Zr2TiNbN4 (P3m1)

The starting structure is that of NbN (P6_3/mmc), with 1/2 of the Nb replaced by Zr and 1/4 of the Nb replaced by Ti in one ordered arrangement.

How was it computed?
Our DFT code relaxed the cell in r2SCAN, with our DFT code's soft PAW datasets, plane waves to 500 eV, Gaussian smearing of 0.1 eV. A copy was also relaxed with the hybrid HSE06 (our DFT code).

Computing times, on virtual CPUs of a shared AMD EPYC server
Method | k-points | One run
r2SCAN (our DFT code) | 15×15×4 | 67 s on 1 CPU
r2SCAN+SOC (our DFT code) | 15×15×4 | 2.4 min on 2 CPUs
HSE06 (our DFT code) | 12×12×3 | 2.1 min on 4 CPUs
HISS (our DFT code) | 12×12×3 | 1.8 min on 4 CPUs
RPA@r2SCAN (VASP) | n/a | not given
PBEsol+DMFT (w2dynamics) | 16×16×4 | not given
One run is the wall time to compute the 8-atom cell from scratch, at fixed geometry with those k-points, plus any analysis of its bands, orbitals and charges, which differs between methods. The RPA's time for a cell covers about twenty starts of its program, on the primitive cell and several k-meshes, which count as one run. DMFT's k-points and times are for primitive cells, which can have fewer atoms, and one run covers its bands and all the iterations of its loop.

The resistivity is only the part that phonons cause in a perfect, ordered crystal, by the Boltzmann equation with harmonic phonons and no thermal expansion. In tests, half of 74 compounds measured 1.1 to 2 times r2SCAN's value, or 1.2 to 2.1 times PBEsol's, in part from their defects. A quarter measured more, carbides often several times as much, and a few about a third less than was computed. The mean over directions is the inverse of the mean conductivity, and is near a polycrystal's value. HSE06 tends to make a metal's bands too wide and its moments too large, so a GGA is often nearer to measurement.

Where are the atoms?
The crystal is trigonal (P3m1). Its primitive cell in POSCAR format:
Zr2TiNbN4
1.0
3.07 0 0
-1.535 2.6587 0
0 0 10.8436
N Ti Zr Nb
4 1 2 1
Direct
0.3333 0.6667 0.2467
0.3333 0.6667 0.0108
0.3333 0.6667 0.7526
0.3333 0.6667 0.4908
0.6667 0.3333 0.1236
0 0 0.8817
0.6667 0.3333 0.6253
0 0 0.3686

What does the calculation predict?
Property | Method and value
Formation energy (eV/atom) | r2SCAN gives −1.683, HSE06 gives −1.595
Volume per atom (Å³) | r2SCAN gives 11.06, HSE06 gives 10.87
Resistivity from phonons at 300 K (mean over directions), in μΩ cm | r2SCAN gives 49.2

It has no band gap in r2SCAN, and the states at the Fermi level are mainly Zr d and Ti d. It has none in HSE06 or HISS either. PBEsol in our DFT code disagrees on the resistivity from phonons at 300 K (mean over directions), giving 30.2 μΩ cm. Dynamical mean-field theory (PBEsol+DMFT in w2dynamics; U = 3.1 eV and J = 0.48 eV on Nb d; U = 4.6 eV and J = 0.57 eV on Ti d; a static U of 6 eV on N p) describes the paramagnet at 600 K. Such results depend on U and J, and some true Mott insulators stay metals. The paramagnet is a Fermi liquid. It has a mass enhancement of 1.1 and no large unscreened d moment.

What is known of its stability?
At 0 K, r2SCAN finds no imaginary vibration in a supercell of 400 atoms. The RPA's numerical error is about 5 meV per atom in a crystal with a clear gap and 15 in one without, or at times three times that, so it doesn't resolve smaller differences. In RPA@r2SCAN (VASP), at the r2SCAN geometry, this crystal's formation energy from the elements is −1.564 eV/atom.